Relaxed structures: BN

In BN, one N atom in 32 was replaced by O or Si. All runs used one cell of 64 atoms, in which the atoms and the lattice relaxed.

BN (R3m), relaxed in SCAN+rVV10 (VASP):
{"group": "R3m", "cell": {"a": 2.498, "c": 9.725}, "sites": [["B", "3a", 0, 0, 0.0035], ["N", "3a", 0, 0, 0.3365]]}

O substituting for N in BN (R3m), 1 in 32, spin-polarized, relaxed in rVV10 (our DFT code):
{"group": "R3m", "cell": {"a": 10.068, "c": 19.651}, "sites": [["B", "3a", 0, 0, 0.2475], ["B", "3a", 0, 0, 0.7473], ["B", "9b", 0.0011, 0.5006, 0.2468], ["B", "9b", 0.0833, 0.1666, 0.4134], ["B", "9b", 0.0863, 0.1725, 0.9141], ["B", "9b", 0.1662, 0.0831, 0.5799], ["B", "9b", 0.1668, 0.3335, 0.0801], ["B", "9b", 0.1668, 0.0834, 0.0808], ["B", "18c", 0.0004, 0.2497, 0.2472], ["B", "18c", 0.0833, 0.4165, 0.4138], ["N", "3a", 0, 0, 0.4131], ["N", "9b", 0, 0.5, 0.4143], ["N", "9b", 0, 0.5, 0.9137], ["N", "9b", 0.0833, 0.1666, 0.0802], ["N", "9b", 0.0833, 0.1666, 0.5797], ["N", "9b", 0.1668, 0.0834, 0.2473], ["N", "9b", 0.1668, 0.0834, 0.7475], ["N", "18c", 0.0834, 0.4167, 0.08], ["N", "18c", 0.0842, 0.4173, 0.5804], ["O", "3a", 0, 0, 0.9153]]}

O substituting for N in BN (R3m), 1 in 32, spin-polarized, relaxed in SCAN+rVV10 (VASP):
{"group": "R3m", "cell": {"a": 9.993, "c": 19.194}, "sites": [["B", "3a", 0, 0, 0.2475], ["B", "3a", 0, 0, 0.7474], ["B", "9b", 0.0011, 0.5006, 0.2468], ["B", "9b", 0.0833, 0.1666, 0.4132], ["B", "9b", 0.0861, 0.1722, 0.9144], ["B", "9b", 0.1662, 0.0831, 0.5798], ["B", "9b", 0.1668, 0.3335, 0.0799], ["B", "9b", 0.1668, 0.0834, 0.0805], ["B", "18c", 0.0003, 0.2497, 0.2472], ["B", "18c", 0.0833, 0.4165, 0.414], ["N", "3a", 0, 0, 0.4129], ["N", "9b", 0, 0.5, 0.4144], ["N", "9b", 0, 0.5, 0.9136], ["N", "9b", 0.0833, 0.1665, 0.0798], ["N", "9b", 0.0833, 0.1666, 0.5796], ["N", "9b", 0.1668, 0.0834, 0.7478], ["N", "9b", 0.1668, 0.0834, 0.2474], ["N", "18c", 0.0834, 0.4167, 0.0799], ["N", "18c", 0.0843, 0.4175, 0.5806], ["O", "3a", 0, 0, 0.9159]]}

Si substituting for N in BN (R3m), 1 in 32, spin-polarized, relaxed in r2SCAN+rVV10 (our DFT code) (doubtful):
{"group": "R3m", "cell": {"a": 10.034, "c": 21.707}, "sites": [["B", "3a", 0, 0, 0.2331], ["B", "3a", 0, 0, 0.7492], ["B", "9b", 0.0005, 0.5002, 0.2399], ["B", "9b", 0.0833, 0.1667, 0.416], ["B", "9b", 0.0947, 0.1893, 0.9247], ["B", "9b", 0.1666, 0.0833, 0.5677], ["B", "9b", 0.1668, 0.3336, 0.0862], ["B", "9b", 0.1673, 0.0836, 0.0904], ["B", "18c", 0.0018, 0.2496, 0.2338], ["B", "18c", 0.0834, 0.4167, 0.4173], ["N", "3a", 0, 0, 0.4154], ["N", "9b", 0.0833, 0.1666, 0.5686], ["N", "9b", 0.0835, 0.1671, 0.0914], ["N", "9b", 0.1658, 0.0829, 0.2334], ["N", "9b", 0.1667, 0.0833, 0.7492], ["N", "9b", 0.1667, 0.3334, 0.7524], ["N", "9b", 0.1669, 0.3338, 0.2319], ["N", "18c", 0.0009, 0.2546, 0.9072], ["N", "18c", 0.0833, 0.4166, 0.0836], ["Si", "3a", 0, 0, 0.9696]]}

Si substituting for N in BN (R3m), 1 in 32, spin-polarized, relaxed in rVV10 (our DFT code):
{"group": "R3m", "cell": {"a": 10.101, "c": 21.711}, "sites": [["B", "3a", 0, 0, 0.2508], ["B", "3a", 0, 0, 0.7647], ["B", "9b", 0.0003, 0.5001, 0.247], ["B", "9b", 0.0833, 0.1666, 0.4297], ["B", "9b", 0.0837, 0.1673, 0.9091], ["B", "9b", 0.1667, 0.0833, 0.5843], ["B", "9b", 0.1669, 0.3339, 0.0912], ["B", "9b", 0.1894, 0.0947, 0.0737], ["B", "18c", 0, 0.25, 0.2493], ["B", "18c", 0.0856, 0.4171, 0.4306], ["N", "3a", 0, 0, 0.585], ["N", "9b", 0, 0.5, 0.5806], ["N", "9b", 0.0005, 0.5002, 0.0988], ["N", "9b", 0.0828, 0.1657, 0.7645], ["N", "9b", 0.0833, 0.1667, 0.2509], ["N", "9b", 0.1666, 0.0833, 0.4288], ["N", "9b", 0.1672, 0.0836, 0.9082], ["N", "18c", 0.0001, 0.2501, 0.5832], ["N", "18c", 0.0793, 0.4117, 0.7574], ["Si", "3a", 0, 0, 0.0299]]}

Si substituting for N in BN (R3m), 1 in 32, spin-polarized, relaxed in SCAN+rVV10 (VASP):
{"group": "R3m", "cell": {"a": 10.025, "c": 21.583}, "sites": [["B", "3a", 0, 0, 0.5102], ["B", "3a", 0, 0, 0.9937], ["B", "9b", 0.0002, 0.5001, 0.9903], ["B", "9b", 0.0833, 0.1666, 0.1753], ["B", "9b", 0.0836, 0.1673, 0.653], ["B", "9b", 0.1667, 0.0834, 0.3269], ["B", "9b", 0.1669, 0.3338, 0.8365], ["B", "9b", 0.1893, 0.0947, 0.8187], ["B", "18c", 0, 0.2499, 0.9925], ["B", "18c", 0.0855, 0.417, 0.1761], ["N", "3a", 0, 0, 0.3274], ["N", "9b", 0.0001, 0.5, 0.3242], ["N", "9b", 0.0004, 0.5002, 0.8445], ["N", "9b", 0.0829, 0.1657, 0.5099], ["N", "9b", 0.0833, 0.1667, 0.9938], ["N", "9b", 0.1666, 0.0833, 0.1744], ["N", "9b", 0.1671, 0.0835, 0.652], ["N", "18c", 0.0001, 0.2501, 0.3262], ["N", "18c", 0.0795, 0.412, 0.5027], ["Si", "3a", 0, 0, 0.774]]}
